Relaxed structures from a DFT study of Zr on Ge's site in GeO2 (P42/mnm)

They can include metastable forms and reference structures, such as a clean host or a free molecule. Learned potentials proposed many of the starting structures, and made any amorphous part.

A periodic cell (Ge31O64Zr), relaxed in r2SCAN:
96
Lattice="0 8.8233 -5.7402 8.8233 0 -5.7402 -8.8233 0 -5.7402" pbc="T T T"
O 0.905 7.915 -15.626
O -1.36 7.468 -14.344
O 0.857 3.549 -12.921
O -0.859 5.268 -12.913
Ge -2.205 6.62 -12.91
Ge 2.215 6.608 -12.911
O -3.559 7.964 -12.912
O 0.865 7.957 -12.888
O 5.275 7.967 -12.922
O -1.334 3.039 -11.482
Ge 0.001 4.406 -11.482
O 1.355 5.746 -11.482
O -3.066 5.757 -11.482
O -5.791 7.494 -11.482
O -1.349 7.478 -11.482
O 3.077 7.469 -11.483
Ge 4.418 8.822 -11.482
O -3.556 3.556 -10.053
O -5.265 5.268 -10.055
O -0.859 5.268 -10.052
Ge -2.205 6.62 -10.055
Ge 2.215 6.609 -10.055
O -3.559 7.964 -10.053
O 0.866 7.957 -10.077
Ge -2.223 2.224 -10.025
Ge 2.243 2.246 -10.034
O 0.857 3.547 -10.043
O 5.267 3.557 -10.042
O 3.557 5.269 -10.043
Ge -6.597 6.597 -10.023
Ge 6.579 6.58 -10.034
O 5.274 7.966 -10.043
O -0.904 0.905 -9.897
O -3.098 1.37 -8.595
O 1.357 1.358 -8.604
O 5.726 1.371 -8.63
O -5.75 3.076 -8.631
O -1.37 3.099 -8.595
O 3.074 3.076 -8.595
O 7.453 3.098 -8.629
Ge -4.411 4.412 -8.612
Ge 0 4.412 -8.612
Ge 4.412 4.412 -8.613
O -7.452 5.723 -8.594
O 1.372 5.723 -8.631
O 5.749 5.75 -8.595
O -3.074 5.75 -8.63
O -5.725 7.453 -8.595
O -1.36 7.468 -8.621
O 3.098 7.453 -8.63
Ge -0.003 0.003 -8.544
O 0.905 7.915 -7.338
O -5.276 0.86 -7.182
O 3.557 0.86 -7.173
Ge -6.58 2.246 -7.192
Ge -2.217 2.217 -7.171
Ge 2.204 2.205 -7.17
Ge 6.6 2.223 -7.199
O -3.557 3.557 -7.182
O 0.859 3.558 -7.172
O 5.267 3.556 -7.172
O -5.267 5.268 -7.183
O -0.857 5.278 -7.182
O 3.558 5.268 -7.17
Ge -2.244 6.581 -7.19
Ge 2.226 6.597 -7.201
O -0.868 0.869 -7.146
Ge -4.42 0.004 -5.743
Ge 0 0 -5.742
O 1.347 1.348 -5.742
O 5.784 1.335 -5.742
O -7.386 1.438 -5.743
O -3.078 1.356 -5.742
O -5.726 3.099 -5.742
O -1.357 3.08 -5.743
O 3.066 3.067 -5.742
Ge -4.412 4.413 -5.742
Ge -0.003 4.42 -5.743
Ge 4.413 4.41 -5.742
O -3.098 5.726 -5.742
O 1.332 5.788 -5.742
O -1.437 7.389 -5.742
Zr 0.011 8.815 -5.742
O -5.276 0.859 -4.303
O -0.868 0.869 -4.338
O 3.556 0.86 -4.312
Ge -2.216 2.218 -4.314
Ge 2.204 2.205 -4.314
O 0.858 3.558 -4.313
O -0.858 5.277 -4.303
Ge -4.412 0.001 -2.872
Ge -0.002 0.002 -2.94
Ge 4.411 0.001 -2.872
O 1.356 1.359 -2.88
Ge -0.001 4.412 -2.872
O -0.905 0.904 -1.588

A periodic cell (Ge31O64Zr, charge +2), relaxed in r2SCAN:
96
Lattice="0 8.8233 -5.7402 8.8233 0 -5.7402 -8.8233 0 -5.7402" pbc="T T T"
O 1.032 8.315 -15.879
O 1.311 5.846 -14.408
O -1.282 7.448 -14.388
O 0.873 3.482 -12.934
O -0.831 5.246 -12.914
Ge -2.172 6.63 -12.922
Ge 2.202 6.621 -12.931
O 5.298 7.931 -12.921
O -3.529 7.985 -12.929
O 0.861 7.974 -12.91
O 2.939 2.935 -11.471
O -1.286 2.985 -11.488
Ge 0.029 4.391 -11.481
Ge 4.368 4.392 -11.48
Ge -4.422 4.467 -11.507
O 1.354 5.733 -11.501
O -3.046 5.767 -11.499
O -5.724 7.478 -11.499
O -1.324 7.468 -11.49
O 3.077 7.451 -11.497
Ge -4.383 8.822 -11.469
Ge 4.429 8.779 -11.484
O 1.399 0.73 -10.927
O 5.197 3.53 -10.054
O -3.559 3.569 -10.093
O -0.846 5.236 -10.061
O 3.508 5.236 -10.056
Ge -6.503 6.591 -10.072
Ge -2.179 6.613 -10.063
Ge 2.205 6.603 -10.062
O 0.877 7.948 -10.094
Ge -2.263 2.28 -9.993
O 0.851 3.461 -10.044
O -5.241 5.271 -10.049
Ge 6.557 6.525 -10.029
O -3.533 7.95 -10.043
O 5.285 7.94 -10.037
Ge 2.252 2.165 -9.917
O -0.95 0.963 -9.779
O -5.708 3.092 -8.699
O 7.396 3.187 -8.666
Ge 0.038 8.79 -8.693
O -3.14 1.399 -8.583
O 5.747 1.381 -8.625
O -1.41 3.137 -8.568
O 3.072 3.077 -8.562
Ge -4.385 4.417 -8.619
Ge 0.009 4.399 -8.606
Ge 4.381 4.428 -8.612
O -3.065 5.722 -8.643
O 5.749 5.743 -8.583
O 1.336 5.757 -8.628
O -5.743 7.482 -8.615
O -1.352 7.456 -8.615
O 3.056 7.484 -8.632
Ge 4.409 8.816 -8.616
Ge -0.029 0.075 -8.5
O 1.363 1.358 -8.494
Ge -6.495 2.274 -7.323
O -5.315 0.842 -7.156
Ge -2.232 2.223 -7.155
Ge 6.574 2.314 -7.244
O -3.625 3.523 -7.162
O 0.87 3.57 -7.157
O 5.239 3.567 -7.162
O -5.328 5.216 -7.195
O -0.851 5.268 -7.181
O 3.525 5.298 -7.184
Ge -2.244 6.518 -7.205
Ge 2.149 6.676 -7.194
O 0.811 8.001 -7.223
O -0.895 0.879 -7.114
O 3.617 0.874 -7.148
Ge 2.233 2.222 -7.125
Zr 8.293 0.197 -5.824
O 5.97 1.219 -5.762
O -3.131 5.702 -5.751
Ge -0.002 0.011 -5.737
O 1.364 1.341 -5.737
O -3.079 1.355 -5.737
O -1.37 3.09 -5.741
O 3.077 3.095 -5.735
Ge -0.001 4.422 -5.741
O 1.323 5.836 -5.718
O -1.425 7.301 -5.732
O -5.202 0.873 -4.263
O -0.845 0.87 -4.337
O 3.61 0.874 -4.339
Ge -2.211 2.216 -4.321
Ge 2.221 2.202 -4.349
O 0.871 3.562 -4.308
O -0.867 5.268 -4.319
Ge -4.365 0 -2.857
O 1.425 1.33 -2.905
Ge -0.004 4.421 -2.895
O -0.84 1.08 -1.767

A periodic cell (Ge31O64Zr), relaxed in r2SCAN:
96
Lattice="0 8.8233 -5.7402 8.8233 0 -5.7402 -8.8233 0 -5.7402" pbc="T T T"
O 0.922 7.931 -15.561
Ge -0.005 4.426 -14.337
O -1.371 7.491 -14.329
O 0.851 3.568 -12.902
O -0.861 5.288 -12.9
Ge -2.21 6.636 -12.895
Ge 2.207 6.628 -12.895
O -3.57 7.977 -12.891
O 0.857 7.979 -12.874
O 5.27 7.985 -12.901
O 1.431 1.449 -11.467
O -1.35 3.072 -11.466
O 3.091 3.113 -11.466
Ge -4.398 4.41 -11.466
Ge -0.008 4.424 -11.466
Ge 4.403 4.429 -11.467
O 5.72 5.741 -11.467
O -3.067 5.769 -11.467
O 1.348 5.766 -11.467
O 7.384 7.402 -11.465
O -5.819 7.528 -11.467
O -1.356 7.495 -11.467
O 3.069 7.487 -11.467
Zr -8.729 8.736 -11.466
O 0.857 7.979 -10.058
Ge -2.21 2.222 -10.015
Ge 2.232 2.263 -10.017
O -3.554 3.566 -10.03
O 0.851 3.566 -10.031
O 5.262 3.572 -10.025
O -5.267 5.276 -10.046
O -0.861 5.289 -10.032
O 3.552 5.284 -10.028
Ge -6.587 6.601 -9.999
Ge -2.21 6.636 -10.038
Ge 2.207 6.629 -10.039
Ge 6.569 6.6 -10.018
O -3.57 7.977 -10.041
O 5.269 7.984 -10.03
O -0.894 0.906 -9.926
Ge -4.414 0.016 -8.597
Ge 4.409 0.016 -8.595
O -3.091 1.375 -8.581
O 1.341 1.388 -8.585
O 5.734 1.376 -8.611
O -5.755 3.094 -8.613
O -1.364 3.103 -8.58
O 3.068 3.094 -8.58
O 7.459 3.103 -8.611
Ge -4.415 4.426 -8.596
Ge -0.004 4.426 -8.597
Ge 4.407 4.426 -8.597
O -7.451 5.733 -8.577
O 1.375 5.731 -8.617
O -3.082 5.768 -8.613
O 5.74 5.767 -8.578
O -5.713 7.457 -8.576
O -1.374 7.492 -8.605
O 3.106 7.46 -8.616
Ge -0.023 0.035 -8.531
O 0.915 7.924 -7.372
O -5.281 0.878 -7.17
O 3.547 0.874 -7.16
Ge -2.224 2.235 -7.156
Ge 2.199 2.223 -7.155
Ge 6.615 2.223 -7.176
Ge -6.591 2.264 -7.175
O -3.561 3.571 -7.167
O 5.268 3.566 -7.162
O -5.273 5.282 -7.165
O -0.867 5.294 -7.17
Ge -2.253 6.602 -7.174
Ge 2.235 6.601 -7.194
O -0.877 0.887 -7.127
O 0.86 3.586 -7.149
O 3.556 5.276 -7.146
Ge -4.426 0.026 -5.726
Ge -0.001 0.013 -5.726
Ge 4.411 0.019 -5.726
O -3.086 1.375 -5.726
O 1.341 1.369 -5.726
O 5.765 1.361 -5.726
O -1.364 3.098 -5.727
O 3.067 3.078 -5.727
Ge -0.016 4.44 -5.726
O 1.301 5.841 -5.725
O -5.282 0.877 -4.282
O -0.876 0.889 -4.326
O 3.547 0.874 -4.292
Ge -2.224 2.236 -4.297
Ge 2.2 2.223 -4.297
O 0.86 3.585 -4.302
O -0.87 5.292 -4.282
Ge -0.024 0.036 -2.922
O 1.343 1.385 -2.866
O -0.893 0.907 -1.528

A periodic cell (Ge77O156Zr), relaxed in r2SCAN:
234
Lattice="0 13.235 2.8701 -13.235 0 2.8701 8.8233 4.4117 11.4803" pbc="T T T"
O -5.269 0.861 1.433
O -0.861 5.268 1.433
Ge -2.224 2.223 1.459
O -0.901 0.902 1.583
O -11.794 1.44 2.87
O -7.476 1.352 2.869
O -3.1 1.372 2.891
O 1.359 1.36 2.875
O -10.123 3.112 2.87
O -5.757 3.066 2.87
O -1.373 3.1 2.891
Ge -8.803 4.432 2.87
Ge -4.415 4.415 2.871
Ge -0.004 4.418 2.875
O -7.47 5.765 2.87
O -3.065 5.757 2.87
O 1.348 5.762 2.871
O -5.765 7.47 2.87
O -1.352 7.477 2.869
Ge -4.432 8.803 2.87
Ge -0.004 8.825 2.87
O -3.112 10.123 2.871
O -1.441 11.796 2.87
O -9.673 0.867 4.311
Ge -6.618 2.209 4.306
Ge -2.214 2.213 4.317
Ge 2.204 2.204 4.31
Ge -10.982 2.254 4.319
O -12.369 3.563 4.313
O -7.951 3.567 4.311
O -3.56 3.56 4.307
O 0.858 3.558 4.308
O -9.669 5.285 4.31
O -5.274 5.274 4.303
O -0.854 5.281 4.31
Ge -11.027 6.619 4.307
Ge -6.618 6.618 4.308
Ge -2.208 6.618 4.306
Ge 2.206 6.62 4.305
O -7.963 7.962 4.304
O -3.566 7.951 4.311
O 0.86 7.969 4.302
O -9.676 9.676 4.309
O -5.285 9.67 4.311
O -0.866 9.674 4.312
Ge -6.619 11.026 4.307
Ge -2.254 10.983 4.319
O -3.564 12.369 4.313
O 0.902 12.331 4.462
O -5.758 3.064 5.74
O -1.35 3.07 5.746
O 3.065 3.063 5.74
Ge -8.813 4.424 5.743
Ge -4.414 4.414 5.733
Ge 0.001 4.415 5.742
O -7.475 5.766 5.742
O -3.064 5.758 5.74
O 1.347 5.763 5.739
O -10.171 7.481 5.742
O -5.766 7.475 5.742
O -1.35 7.479 5.741
O 3.063 7.479 5.74
Ge -8.816 8.816 5.741
Ge -4.424 8.813 5.744
Ge 0.002 8.819 5.744
O -11.909 10.202 5.739
O -7.481 10.171 5.742
O -10.203 11.91 5.739
O -5.763 11.887 5.741
O -1.361 11.877 5.746
Zr -13.227 13.227 5.74
Ge -8.824 13.239 5.739
Ge -4.419 13.238 5.746
O -10.155 3.081 5.757
O 1.373 10.134 5.76
O -3.081 10.155 5.758
Ge -0.002 13.237 5.814
Ge -6.619 2.206 7.174
Ge -2.206 2.206 7.175
O -7.961 3.559 7.176
O -3.553 3.553 7.162
O 0.861 3.556 7.174
O 5.268 3.554 7.173
O -9.679 5.277 7.176
O -5.273 5.273 7.162
O -0.856 5.273 7.175
O 3.544 5.266 7.17
Ge -6.619 6.619 7.178
Ge -2.205 6.619 7.174
Ge 2.206 6.617 7.175
O -7.965 7.965 7.177
O -3.559 7.961 7.176
O 0.853 7.956 7.18
O -9.677 9.678 7.171
O -5.277 9.68 7.176
O -0.857 9.68 7.178
O 3.557 9.678 7.181
Ge -11.01 11.01 7.198
Ge -6.62 11.029 7.176
Ge -2.204 11.031 7.181
Ge 2.211 11.023 7.185
O -7.97 12.375 7.172
O -3.558 12.377 7.179
O 0.861 12.372 7.219
O -5.282 14.089 7.181
O -0.864 14.099 7.219
O -5.759 3.063 8.602
O -1.342 3.062 8.604
O 3.066 3.062 8.609
Ge -8.825 4.412 8.609
Ge -4.411 4.411 8.581
Ge 0.004 4.413 8.608
Ge 4.407 4.414 8.606
O -7.482 5.763 8.605
O -3.063 5.758 8.601
O 1.351 5.759 8.611
O 5.725 5.783 8.591
O -5.763 7.482 8.605
O -1.349 7.477 8.611
O 3.067 7.475 8.61
Ge -8.823 8.823 8.613
Ge -4.412 8.825 8.609
Ge 0 8.821 8.612
Ge 4.411 8.824 8.609
O -7.479 10.172 8.611
O -3.063 10.17 8.61
O 1.351 10.165 8.616
O -10.135 11.863 8.63
O -5.764 11.888 8.609
O -1.349 11.888 8.62
O 3.07 11.884 8.615
Ge -8.819 13.233 8.615
Ge -4.416 13.234 8.613
Ge -0.001 13.235 8.64
Ge 4.413 13.234 8.612
O -7.478 14.585 8.611
O -3.071 14.585 8.616
O 1.347 14.584 8.618
O -3.549 3.549 10.003
O 0.87 3.558 10.04
O -5.274 5.275 10.002
O -0.854 5.27 10.042
O 3.557 5.271 10.048
Ge -6.624 6.624 10.036
Ge -2.208 6.616 10.039
Ge 2.208 6.617 10.044
Ge 6.601 6.635 10.024
O -7.969 7.969 10.041
O -3.555 7.967 10.043
O 0.865 7.967 10.044
O 5.266 7.968 10.049
O -5.266 9.691 10.04
O -0.853 9.686 10.044
O 3.554 9.681 10.045
Ge -6.617 11.029 10.046
Ge -2.207 11.028 10.047
Ge 2.208 11.027 10.043
O -3.556 12.373 10.045
O 5.267 12.37 10.044
O -9.68 14.092 10.048
O -5.274 14.091 10.046
O 3.549 14.088 10.044
Ge 2.207 15.441 10.046
O -7.956 12.381 10.051
O 0.861 12.373 10.059
O -0.859 14.094 10.059
Ge -4.413 4.413 11.407
Ge 0.007 4.409 11.475
Ge 4.412 4.409 11.481
O 5.787 5.74 11.481
O -3.052 5.771 11.475
O 1.351 5.76 11.479
O 7.495 7.448 11.481
O -5.783 7.511 11.461
O -1.331 7.492 11.463
O 3.069 7.476 11.479
Ge -4.414 8.828 11.476
Ge 0.012 8.834 11.477
Ge 4.406 8.829 11.479
O -7.475 10.168 11.48
O -3.062 10.168 11.48
O 1.354 10.172 11.479
O 5.759 10.166 11.479
O -5.759 11.884 11.482
O -1.348 11.889 11.481
O 3.063 11.881 11.479
Ge -4.413 13.232 11.479
Ge 0.002 13.232 11.488
Ge 4.401 13.223 11.477
O -7.477 14.583 11.481
O -3.062 14.577 11.475
O 1.346 14.583 11.48
O 5.743 14.566 11.464
O -5.312 5.313 12.768
O -0.849 5.278 12.907
Ge 2.207 6.62 12.914
Ge -2.158 6.665 12.901
O -3.546 7.974 12.909
O 0.873 7.977 12.91
O 5.265 7.97 12.912
O -5.271 9.678 12.918
O -0.845 9.696 12.91
O 3.552 9.684 12.916
Ge -6.618 11.027 12.915
Ge -2.204 11.028 12.915
Ge 2.207 11.028 12.912
Ge 6.615 11.028 12.914
O -3.558 12.365 12.91
O 0.862 12.372 12.918
O 5.258 12.362 12.91
O -5.27 14.089 12.913
O -0.852 14.087 12.914
O 3.539 14.08 12.91
O 7.958 14.084 12.907
Ge -6.617 15.442 12.91
Ge -2.199 15.434 12.904
Ge 2.206 15.438 12.915
Ge 6.57 15.394 12.902
O 5.261 16.78 12.909
O -5.76 11.885 14.35
Ge -4.408 13.229 14.346
Ge 0.003 13.231 14.349
O -3.037 14.545 14.329
O -5.772 16.287 14.345
O -1.31 16.273 14.329
Ge -4.409 8.822 14.351
O -3.06 10.171 14.352
O -1.347 11.889 14.351
O 1.345 14.581 14.351
O 3.063 16.295 14.352
O -3.509 16.742 15.629
O -3.551 12.379 15.788
Ge -2.186 15.421 15.761
O 0.856 16.786 15.788

A periodic cell (Ge31O64Zr, charge +1, net moment 1 μB), relaxed in HSE06:
96
Lattice="0 8.8233 -5.7402 8.8233 0 -5.7402 -8.8233 0 -5.7402" pbc="T T T"
O 0.903 7.921 -15.569
O -1.371 7.499 -14.356
Ge 0.042 8.78 -14.225
O 0.846 3.556 -12.917
O -0.859 5.269 -12.917
Ge -2.214 6.625 -12.91
Ge 2.227 6.594 -12.903
O 0.874 7.947 -12.853
O -3.577 7.969 -12.912
O 5.265 7.974 -12.917
O 1.409 1.431 -11.468
O -1.34 3.031 -11.469
Ge 0.003 4.417 -11.482
O 1.361 5.748 -11.48
O -3.068 5.759 -11.486
O 7.389 7.41 -11.469
O -5.853 7.531 -11.489
O -1.363 7.472 -11.484
O 3.073 7.458 -11.48
Ge 0.002 8.819 -11.466
Ge 4.404 8.818 -11.482
O -3.585 3.583 -10.05
O -5.27 5.265 -10.068
O -0.862 5.261 -10.051
Ge -2.216 6.623 -10.055
Ge 2.215 6.605 -10.059
O -3.584 7.966 -10.062
O 0.852 7.97 -10.075
Ge -2.297 2.294 -10.045
Ge 2.242 2.253 -10.041
O 0.854 3.554 -10.049
O 5.27 3.551 -10.045
O 3.568 5.251 -10.044
Ge -6.579 6.577 -10.011
Ge 6.565 6.577 -10.041
O 5.267 7.967 -10.049
O -0.894 0.89 -9.924
O -3.062 1.353 -8.622
O 1.321 1.369 -8.615
O -5.76 3.082 -8.629
O -1.355 3.059 -8.622
O 3.063 3.066 -8.598
Ge -4.429 4.425 -8.602
Ge 0.006 4.419 -8.618
Ge 4.424 4.395 -8.62
O -7.447 5.727 -8.591
O 1.389 5.714 -8.639
O -3.086 5.758 -8.629
O 5.754 5.759 -8.598
O -5.728 7.442 -8.591
O 3.109 7.43 -8.639
O -1.381 7.472 -8.627
Ge 4.401 8.814 -8.619
O 0.93 7.895 -7.44
O -5.278 0.863 -7.192
O 3.55 0.855 -7.177
Ge -2.214 2.211 -7.178
Ge 2.196 2.211 -7.17
Ge 6.639 2.181 -7.195
Ge -6.597 2.253 -7.195
O 5.274 3.548 -7.175
O -3.556 3.553 -7.195
O 0.853 3.576 -7.171
O -5.263 5.259 -7.175
O -0.868 5.274 -7.191
O 3.564 5.255 -7.174
Ge -2.257 6.593 -7.194
Ge 2.258 6.564 -7.222
O -0.851 0.848 -7.15
O -3.072 1.361 -5.751
O -1.364 3.068 -5.751
Ge 4.415 4.406 -5.759
Zr 0.194 8.623 -5.803
Ge -4.421 0.019 -5.746
O 5.788 1.338 -5.729
O 1.347 1.361 -5.744
O -5.731 3.088 -5.748
O 3.062 3.064 -5.746
Ge -4.408 4.404 -5.743
Ge -0.023 4.419 -5.746
O -3.093 5.727 -5.749
O 1.287 5.856 -5.748
O -5.277 0.864 -4.302
O -0.872 0.868 -4.343
O 3.558 0.858 -4.311
Ge -2.221 2.218 -4.314
Ge 2.198 2.213 -4.314
O 0.856 3.583 -4.323
O -0.869 5.273 -4.302
Ge -0.031 0.029 -2.953
Ge -4.413 0.003 -2.874
O -3.073 1.355 -2.884
O 1.347 1.38 -2.887
O -1.357 3.069 -2.884
Ge -0.006 4.41 -2.874
O -0.862 0.858 -1.522

A periodic cell (Ge31O64Zr, charge +1, net moment 1 μB), relaxed in DD-RSH-CAM:
96
Lattice="0 8.8233 -5.7402 8.8233 0 -5.7402 -8.8233 0 -5.7402" pbc="T T T"
O 0.9 7.923 -15.573
O -1.367 7.491 -14.353
Ge 0.054 8.767 -14.217
O 0.845 3.558 -12.916
O -0.854 5.265 -12.917
Ge -2.21 6.625 -12.91
Ge 2.231 6.589 -12.901
O -3.578 7.974 -12.914
O 5.263 7.976 -12.916
O 0.877 7.944 -12.849
O 1.414 1.431 -11.469
O -1.35 3.033 -11.47
Ge 0.002 4.415 -11.482
O 1.368 5.749 -11.477
O -3.068 5.764 -11.486
O 7.388 7.405 -11.469
O -5.851 7.521 -11.488
O -1.366 7.468 -11.483
O 3.072 7.452 -11.477
Ge -0.001 8.822 -11.467
Ge 4.405 8.819 -11.482
O -3.594 3.591 -10.052
O -5.269 5.265 -10.067
O -0.859 5.257 -10.052
Ge -2.216 6.622 -10.055
Ge 2.216 6.604 -10.056
O -3.586 7.97 -10.062
O 0.846 7.975 -10.076
Ge -2.313 2.31 -10.046
Ge 2.243 2.251 -10.041
O 0.847 3.552 -10.048
O 5.267 3.553 -10.044
O 3.573 5.247 -10.043
Ge -6.578 6.576 -10.01
Ge 6.569 6.576 -10.041
O 5.269 7.973 -10.048
O -0.891 0.887 -9.921
O -3.065 1.365 -8.624
O 1.33 1.365 -8.612
O -5.763 3.08 -8.628
O -1.368 3.062 -8.624
O 3.058 3.06 -8.598
Ge -4.432 4.429 -8.6
Ge 0.002 4.418 -8.618
Ge 4.425 4.395 -8.62
O -7.445 5.732 -8.59
O 1.39 5.716 -8.639
O -3.084 5.76 -8.628
O 5.759 5.763 -8.598
O -5.733 7.441 -8.59
O 3.106 7.429 -8.64
O -1.385 7.466 -8.628
Ge 4.403 8.818 -8.618
O 0.928 7.896 -7.436
O -0.844 0.841 -7.151
O -5.273 0.861 -7.19
O 3.555 0.85 -7.177
Ge -2.215 2.212 -7.181
Ge 2.196 2.208 -7.17
Ge 6.636 2.185 -7.195
Ge -6.595 2.251 -7.193
O -3.562 3.559 -7.195
O 0.847 3.576 -7.174
O 5.265 3.556 -7.176
O -5.261 5.257 -7.174
O -0.865 5.27 -7.19
O 3.564 5.255 -7.177
Ge -2.256 6.591 -7.194
Ge 2.256 6.565 -7.224
O -3.068 1.362 -5.752
O -1.365 3.064 -5.752
Ge 4.408 4.413 -5.762
Zr 0.193 8.625 -5.817
Ge -4.42 0.019 -5.747
O 5.787 1.348 -5.73
O 1.351 1.364 -5.742
O -5.734 3.087 -5.749
O 3.058 3.065 -5.746
Ge -4.406 4.403 -5.741
Ge -0.022 4.418 -5.747
O -3.091 5.731 -5.749
O 1.297 5.852 -5.748
O -5.271 0.86 -4.301
O -0.868 0.865 -4.342
O 3.564 0.855 -4.312
Ge -2.222 2.219 -4.316
Ge 2.199 2.213 -4.315
O 0.851 3.584 -4.322
O -0.865 5.268 -4.301
Ge -0.029 0.026 -2.953
Ge -4.412 0.003 -2.873
O -3.071 1.36 -2.885
O 1.353 1.383 -2.888
O -1.362 3.067 -2.885
Ge -0.006 4.409 -2.873
O -0.862 0.859 -1.53

A periodic cell (Ge31O64Zr), relaxed in HSE06:
96
Lattice="0 8.8233 -5.7402 8.8233 0 -5.7402 -8.8233 0 -5.7402" pbc="T T T"
O 0.9 7.922 -15.639
O -1.361 7.465 -14.345
O 0.856 3.551 -12.921
O -0.858 5.265 -12.913
Ge -2.205 6.62 -12.911
Ge 2.215 6.608 -12.912
O -3.561 7.965 -12.912
O 0.862 7.96 -12.89
O 5.273 7.967 -12.921
O -1.334 3.035 -11.483
Ge 0.001 4.407 -11.482
O 1.357 5.75 -11.482
O -3.064 5.759 -11.482
O -5.793 7.494 -11.482
O -1.351 7.475 -11.482
O 3.073 7.468 -11.483
Ge 4.417 8.822 -11.482
O -3.558 3.558 -10.053
O -5.265 5.267 -10.054
O -0.858 5.265 -10.052
Ge -2.205 6.62 -10.054
Ge 2.215 6.609 -10.053
O -3.562 7.965 -10.053
O 0.862 7.961 -10.075
Ge -2.221 2.222 -10.025
Ge 2.243 2.245 -10.035
O 0.856 3.55 -10.044
O 5.265 3.558 -10.042
O 3.558 5.267 -10.042
Ge -6.6 6.6 -10.024
Ge 6.579 6.581 -10.035
O 5.272 7.967 -10.044
O -0.899 0.9 -9.906
O -3.094 1.37 -8.596
O 1.359 1.361 -8.605
O 5.729 1.371 -8.629
O -5.751 3.074 -8.629
O -1.37 3.095 -8.596
O 3.072 3.074 -8.596
O 7.453 3.095 -8.629
Ge -4.412 4.412 -8.612
Ge 0 4.412 -8.612
Ge 4.412 4.412 -8.613
O -7.452 5.728 -8.596
O 1.371 5.728 -8.629
O -3.073 5.751 -8.628
O 5.75 5.751 -8.596
O -5.728 7.453 -8.596
O -1.362 7.465 -8.62
O 3.095 7.453 -8.629
Ge -0.002 0.002 -8.549
O 0.9 7.922 -7.326
O -5.273 0.859 -7.181
O 3.559 0.859 -7.173
Ge -6.58 2.246 -7.19
Ge -2.217 2.217 -7.172
Ge 2.204 2.205 -7.171
Ge 6.601 2.222 -7.199
O -3.558 3.558 -7.183
O 0.858 3.561 -7.172
O 5.266 3.558 -7.172
O -5.266 5.267 -7.183
O -0.857 5.275 -7.181
O 3.558 5.267 -7.171
Ge -2.244 6.581 -7.19
Ge 2.224 6.6 -7.2
O -0.864 0.865 -7.149
Ge -4.418 0.004 -5.742
Ge 0 0 -5.742
O 5.788 1.334 -5.742
O -7.39 1.434 -5.742
O -3.075 1.358 -5.742
O 1.35 1.351 -5.742
O -5.727 3.098 -5.742
O -1.358 3.076 -5.743
O 3.064 3.065 -5.742
Ge -4.412 4.413 -5.742
Ge -0.003 4.418 -5.742
Ge 4.413 4.411 -5.742
O -3.097 5.727 -5.742
O 1.331 5.792 -5.742
O -1.434 7.392 -5.742
Zr 0.007 8.817 -5.742
O -5.274 0.859 -4.304
O -0.864 0.865 -4.336
O 3.559 0.859 -4.312
Ge -2.216 2.217 -4.313
Ge 2.203 2.205 -4.313
O 0.857 3.561 -4.312
O -0.857 5.275 -4.304
Ge -4.412 0.001 -2.872
Ge -0.002 0.002 -2.935
Ge 4.411 0.001 -2.872
O 1.359 1.361 -2.879
Ge 0 4.412 -2.872
O -0.899 0.9 -1.579

A periodic cell (Ge31O64Zr, charge +1, atomic moments summing to 0.9 μB), relaxed in HSE06:
96
Lattice="0 8.8233 -5.7402 8.8233 0 -5.7402 -8.8233 0 -5.7402" pbc="T T T"
O 0.907 7.92 -15.569
O -1.372 7.501 -14.358
Ge 0.028 8.794 -14.234
O 0.847 3.553 -12.916
O -0.862 5.273 -12.919
Ge -2.214 6.624 -12.908
Ge 2.222 6.599 -12.907
O 0.874 7.947 -12.859
O -3.575 7.966 -12.91
O 5.268 7.974 -12.916
O 1.397 1.422 -11.469
O -1.337 3.034 -11.471
Ge 0.001 4.417 -11.482
O 1.358 5.748 -11.48
O -3.069 5.755 -11.485
O 7.395 7.419 -11.469
O -5.858 7.535 -11.488
O -1.359 7.478 -11.484
O 3.074 7.462 -11.48
Ge 0.003 8.818 -11.47
Ge 4.404 8.82 -11.483
O -5.269 5.263 -10.073
O -0.865 5.265 -10.051
Ge -2.215 6.622 -10.056
Ge 2.213 6.608 -10.055
O -3.582 7.961 -10.064
O 0.856 7.965 -10.073
Ge -2.279 2.277 -10.044
Ge 2.239 2.253 -10.044
O -3.578 3.575 -10.046
O 0.852 3.55 -10.048
O 5.27 3.55 -10.045
O 3.564 5.254 -10.045
Ge -6.578 6.577 -10.009
Ge 6.565 6.579 -10.043
O 5.271 7.968 -10.049
O -0.891 0.887 -9.938
O -3.06 1.346 -8.619
O 1.319 1.372 -8.616
O -5.76 3.082 -8.629
O -1.349 3.058 -8.618
O 3.064 3.068 -8.597
Ge -4.428 4.423 -8.605
Ge 0.004 4.419 -8.618
Ge 4.423 4.396 -8.618
O -7.449 5.721 -8.592
O 1.387 5.705 -8.638
O -3.087 5.757 -8.63
O 5.751 5.757 -8.596
O -5.721 7.444 -8.591
O 3.12 7.429 -8.639
O -1.378 7.478 -8.625
Ge 4.402 8.817 -8.618
O 0.939 7.892 -7.443
O -5.282 0.864 -7.192
O 3.547 0.858 -7.179
Ge -6.601 2.249 -7.192
Ge -2.217 2.214 -7.174
Ge 2.197 2.212 -7.168
Ge 6.639 2.182 -7.196
O 5.281 3.541 -7.177
O -3.555 3.552 -7.194
O 0.857 3.576 -7.169
O -5.267 5.262 -7.174
O -0.87 5.278 -7.192
O 3.565 5.252 -7.17
Ge -2.255 6.596 -7.194
Ge 2.26 6.562 -7.226
O -0.862 0.859 -7.148
O -5.732 3.087 -5.75
Ge 4.423 4.398 -5.756
O -3.093 5.728 -5.75
Zr 0.202 8.613 -5.807
Ge -4.426 0.019 -5.745
O 5.787 1.334 -5.731
O -3.078 1.359 -5.748
O 1.342 1.358 -5.744
O -1.361 3.075 -5.748
O 3.067 3.065 -5.744
Ge -4.41 4.405 -5.744
Ge -0.022 4.424 -5.745
O 1.28 5.865 -5.749
O -5.282 0.865 -4.299
O -0.877 0.873 -4.346
O 3.555 0.862 -4.311
Ge -2.222 2.219 -4.313
Ge 2.199 2.214 -4.316
O 0.862 3.584 -4.325
O -0.87 5.278 -4.3
Ge -0.032 0.03 -2.95
Ge -4.412 0.002 -2.874
O -3.074 1.35 -2.885
O 1.34 1.379 -2.887
O -1.352 3.07 -2.885
Ge -0.004 4.41 -2.874
O -0.861 0.858 -1.508
